Computed properties of La2PTe (P4/mmm)

La2PTe was built from La2AsTe (P4/mmm) by replacing As by P.

How was it computed?
Our DFT code relaxed the cell in r2SCAN, with our DFT code's soft PAW datasets, plane waves to 500 eV, Gaussian smearing of 0.1 eV. A copy was also relaxed with PBEsol (our DFT code).

Computing times, on virtual CPUs of a shared AMD EPYC server
Method | k-points | One run
r2SCAN (our DFT code) | 8×8×6 | 36 s on 1 CPU
PBEsol (our DFT code) | 8×8×6 | 26 s on 1 CPU
SCAN (GPAW) | 8×8×6 | not given
MS0 (VASP) | 8×8×6 | not given
HSE06 (our DFT code) | 7×7×5 | 57 s on 2 CPUs
HISS+SOC (our DFT code) | 7×7×5 | 2 min on 8 CPUs
RPA@r2SCAN (VASP) | n/a | not given
One run is the wall time to compute the 4-atom cell from scratch, at fixed geometry with those k-points, plus any analysis of its bands, orbitals and charges, which differs between methods. The RPA's time for a cell covers about twenty starts of its program, on the primitive cell and several k-meshes, which count as one run.

The formation energy's elemental references include orthorhombic P. The plasma energy is the unscreened one, from the bands' slopes on the Fermi surface, which was sampled on a fine grid of its own, and not on the k-mesh. It is not the plasmon's energy, which is shifted by transitions between bands. Among metals that have been measured, Drude fits to optical data mostly come within 10% of such values for simple and noble metals. They are up to about 40% lower for transition metals and their compounds, and lower still for strongly correlated ones. The mean over directions is a root mean square. The resistivity is only the part that phonons cause in a perfect, ordered crystal, by the Boltzmann equation with harmonic phonons and no thermal expansion. In tests, half of 74 compounds measured 1.1 to 2 times r2SCAN's value, or 1.2 to 2.1 times PBEsol's, in part from their defects. A quarter measured more, carbides often several times as much, and a few about a third less than was computed. The mean over directions is the inverse of the mean conductivity, and is near a polycrystal's value.

Where are the atoms?
{"space_group": "P4/mmm (No. 123)", "abc_angstrom": [4.448, 4.448, 6.281], "angles": [90, 90, 90], "sites": [["P", "1b", 0, 0, 0.5], ["Te", "1c", 0.5, 0.5, 0], ["La", "1a", 0, 0, 0], ["La", "1d", 0.5, 0.5, 0.5]]}

What does the calculation predict?
Property | Method and value
Formation energy (eV/atom) | r2SCAN gives −1.788, PBEsol gives −1.543
Volume per atom (Å³) | r2SCAN gives 31.06, PBEsol gives 29.69
Resistivity from phonons at 300 K (mean over directions), in μΩ cm | r2SCAN gives 23.7, PBEsol gives 21.5
Drude plasma energy (mean over directions), in eV | r2SCAN gives 4.06, PBEsol gives 4.06

It has no band gap in r2SCAN. It has none in HSE06 or HISS+SOC either.

What is known of its stability?
At 0 K, r2SCAN finds no imaginary vibration in a supercell of 72 atoms. The RPA's numerical error is about 5 meV per atom in a crystal with a clear gap and 15 in one without, or at times three times that, so it doesn't resolve smaller differences. In RPA@r2SCAN (VASP), at the r2SCAN geometry, this crystal's formation energy from the elements is −1.638 eV/atom.